Relaxed structures: HfTa5W6

One point defect at a time was put into HfTa5W6: Ta vacancy (site 1 of 3); W vacancy (14-fold site); O interstitial. The perfect cell has 24 atoms. Its lattice was held, and the atoms relaxed.

HfTa5W6 (C2/m), relaxed in r2SCAN:
{"group": "C2/m", "cell": {"a": 7.937, "b": 13.751, "c": 4.583, "beta": 125.27}, "sites": [["Hf", "2a", 0, 0, 0], ["Ta", "2d", 0, 0.5, 0.5], ["Ta", "4g", 0, 0.3328, 0], ["Ta", "4h", 0, 0.1658, 0.5], ["W", "4i", 0.2443, 0.5, 0.2444], ["W", "8j", 0.2473, 0.3313, 0.7474]]}

HfTa5W6 (C2/m), relaxed in PBEsol:
{"group": "C2/m", "cell": {"a": 7.892, "b": 13.659, "c": 4.56, "beta": 125.3}, "sites": [["Hf", "2a", 0, 0, 0], ["Ta", "2d", 0, 0.5, 0.5], ["Ta", "4g", 0, 0.3329, 0], ["Ta", "4h", 0, 0.1661, 0.5], ["W", "4i", 0.2449, 0.5, 0.2451], ["W", "8j", 0.2475, 0.3315, 0.7476]]}

A neutral Ta vacancy (site 1 of 3) in HfTa5W6 (C2/m), 24-atom cell, relaxed in r2SCAN:
{"group": "C2/m", "cell": {"a": 7.937, "b": 13.751, "c": 7.937, "beta": 109.45}, "sites": [["Hf", "4i", 0.249, 0, 0.2518], ["Ta", "2c", 0, 0, 0.5], ["Ta", "4g", 0, 0.1658, 0], ["Ta", "4h", 0, 0.3343, 0.5], ["Ta", "8j", 0.2492, 0.1677, 0.7488], ["W", "4i", 0.1252, 0.5, 0.3621], ["W", "4i", 0.1385, 0, 0.875], ["W", "8j", 0.121, 0.3344, 0.8817], ["W", "8j", 0.1239, 0.168, 0.3749]]}

A neutral Ta vacancy (site 1 of 3) in HfTa5W6 (C2/m), 24-atom cell, relaxed in PBEsol:
{"group": "C2/m", "cell": {"a": 7.892, "b": 13.659, "c": 7.892, "beta": 109.41}, "sites": [["Hf", "4i", 0.2496, 0, 0.2513], ["Ta", "2c", 0, 0, 0.5], ["Ta", "4g", 0, 0.1659, 0], ["Ta", "4h", 0, 0.3341, 0.5], ["Ta", "8j", 0.2495, 0.1675, 0.7493], ["W", "4i", 0.1248, 0.5, 0.3638], ["W", "4i", 0.1366, 0, 0.8753], ["W", "8j", 0.1214, 0.3342, 0.881], ["W", "8j", 0.1241, 0.1679, 0.3749]]}

A neutral W vacancy (14-fold site) in HfTa5W6 (C2/m), 24-atom cell, relaxed in r2SCAN:
23
Lattice="-2.2917 -3.2398 -6.8757 2.2917 3.2398 -6.8757 4.5833 -6.4796 0" pbc="T T T"
W 4.579 -4.838 -11.456
Ta 2.285 -3.194 -11.508
W -0.024 -1.643 -11.405
W 2.318 -4.873 -9.231
Ta 0.014 -3.258 -9.155
W 2.296 -1.607 -9.189
Ta 0.004 0.003 -9.177
Ta 4.575 -3.225 -9.144
Ta 2.249 -6.463 -6.876
W 4.579 -4.889 -6.876
Hf -2.168 -3.313 -6.876
Hf 2.166 -3.294 -6.876
W 4.587 -1.635 -6.876
W -0.005 -1.52 -6.876
Ta 2.331 0 -6.876
Ta 0.014 -3.258 -4.597
Ta 4.575 -3.225 -4.608
W 2.296 -1.607 -4.562
Ta 0.004 0.003 -4.575
W 2.318 -4.873 -4.521
W 4.579 -4.838 -2.296
W -0.024 -1.643 -2.347
Ta 2.285 -3.194 -2.244

A neutral W vacancy (14-fold site) in HfTa5W6 (C2/m), 24-atom cell, relaxed in PBEsol:
23
Lattice="-2.2801 -3.2208 -6.8295 2.2801 3.2208 -6.8295 4.5603 -6.4415 0" pbc="T T T"
W 4.555 -4.811 -11.38
Ta 2.274 -3.177 -11.429
W -0.021 -1.633 -11.332
W 2.304 -4.842 -9.165
Ta 0.013 -3.236 -9.097
Ta 4.553 -3.207 -9.085
W 2.286 -1.598 -9.125
Ta 0.003 0.002 -9.113
Ta 2.239 -6.428 -6.829
W 4.556 -4.856 -6.829
Hf -2.16 -3.29 -6.829
Hf 2.16 -3.274 -6.829
W 4.563 -1.624 -6.829
W -0.005 -1.519 -6.829
Ta 2.317 0 -6.829
Ta 0.013 -3.236 -4.562
Ta 4.553 -3.207 -4.574
W 2.304 -4.842 -4.494
W 2.286 -1.598 -4.534
Ta 0.003 0.002 -4.546
W 4.555 -4.811 -2.279
W -0.021 -1.633 -2.326
Ta 2.274 -3.177 -2.23

A neutral O interstitial in HfTa5W6 (C2/m), 24-atom cell, relaxed in r2SCAN:
{"group": "C2/m", "cell": {"a": 7.937, "b": 13.751, "c": 7.937, "beta": 109.45}, "sites": [["Hf", "4i", 0.2457, 0, 0.2445], ["O", "2a", 0, 0, 0], ["Ta", "2b", 0, 0.5, 0], ["Ta", "2c", 0, 0, 0.5], ["Ta", "4g", 0, 0.1676, 0], ["Ta", "4h", 0, 0.3347, 0.5], ["Ta", "8j", 0.2465, 0.3299, 0.2521], ["W", "4i", 0.1248, 0.5, 0.3754], ["W", "4i", 0.1506, 0, 0.8484], ["W", "8j", 0.1222, 0.1684, 0.3762], ["W", "8j", 0.1239, 0.3319, 0.8774]]}

A neutral O interstitial in HfTa5W6 (C2/m), 24-atom cell, relaxed in PBEsol:
{"group": "C2/m", "cell": {"a": 7.892, "b": 13.659, "c": 7.892, "beta": 109.41}, "sites": [["Hf", "4i", 0.2457, 0, 0.2448], ["O", "2a", 0, 0, 0], ["Ta", "2b", 0, 0.5, 0], ["Ta", "2c", 0, 0, 0.5], ["Ta", "4g", 0, 0.1675, 0], ["Ta", "4h", 0, 0.3347, 0.5], ["Ta", "8j", 0.2463, 0.3298, 0.252], ["W", "4i", 0.1246, 0.5, 0.3757], ["W", "4i", 0.1505, 0, 0.8486], ["W", "8j", 0.1221, 0.1683, 0.3762], ["W", "8j", 0.1241, 0.3321, 0.8773]]}
